Relaxed structures: FeCoNi

One point defect at a time was put into strained FeCoNi: Fe vacancy; Ni-on-Fe antisite. The perfect cell has 27 atoms. Its lattice was held, and the atoms relaxed.

FeCoNi (P3m1), under +1.5% of biaxial strain in the (0001) plane, spin-polarized, relaxed in PBE (VASP):
{"group": "P3m1", "cell": {"a": 2.536, "c": 6.132}, "sites": [["Co", "1b", "1/3", "2/3", 0.3353], ["Fe", "1a", 0, 0, 0.9986], ["Ni", "1c", "2/3", "1/3", 0.6661]]}

A neutral Fe vacancy in FeCoNi (P3m1), under +1.5% of biaxial strain in the (0001) plane, 27-atom cell, spin-polarized, relaxed in PBE (VASP):
{"group": "R3m", "cell": {"a": 7.609, "c": 18.396}, "sites": [["Co", "9b", 0.2202, 0.1101, 0.1114], ["Co", "9b", 0.2216, 0.4432, 0.4434], ["Co", "9b", 0.2217, 0.4434, 0.1122], ["Fe", "3a", 0, 0, 0.3347], ["Fe", "3a", 0, 0, 0.6644], ["Fe", "18c", 0.008, 0.3408, 0.6665], ["Ni", "9b", 0.1091, 0.5545, 0.2215], ["Ni", "9b", 0.1104, 0.5552, 0.8906], ["Ni", "9b", 0.1109, 0.2218, 0.8883]]}

A neutral Ni-on-Fe antisite in FeCoNi (P3m1), under +1.5% of biaxial strain in the (0001) plane, 27-atom cell, spin-polarized, relaxed in PBE (VASP):
{"group": "R3m", "cell": {"a": 7.609, "c": 18.396}, "sites": [["Co", "9b", 0.2213, 0.1107, 0.4454], ["Co", "9b", 0.2219, 0.4439, 0.4446], ["Co", "9b", 0.222, 0.111, 0.1109], ["Fe", "3a", 0, 0, 0.3332], ["Fe", "3a", 0, 0, 0.6654], ["Fe", "18c", 0.0023, 0.3355, 0.6666], ["Ni", "3a", 0, 0, 0.001], ["Ni", "9b", 0.1105, 0.5552, 0.2218], ["Ni", "9b", 0.1107, 0.5554, 0.8891], ["Ni", "9b", 0.1109, 0.5555, 0.5551]]}
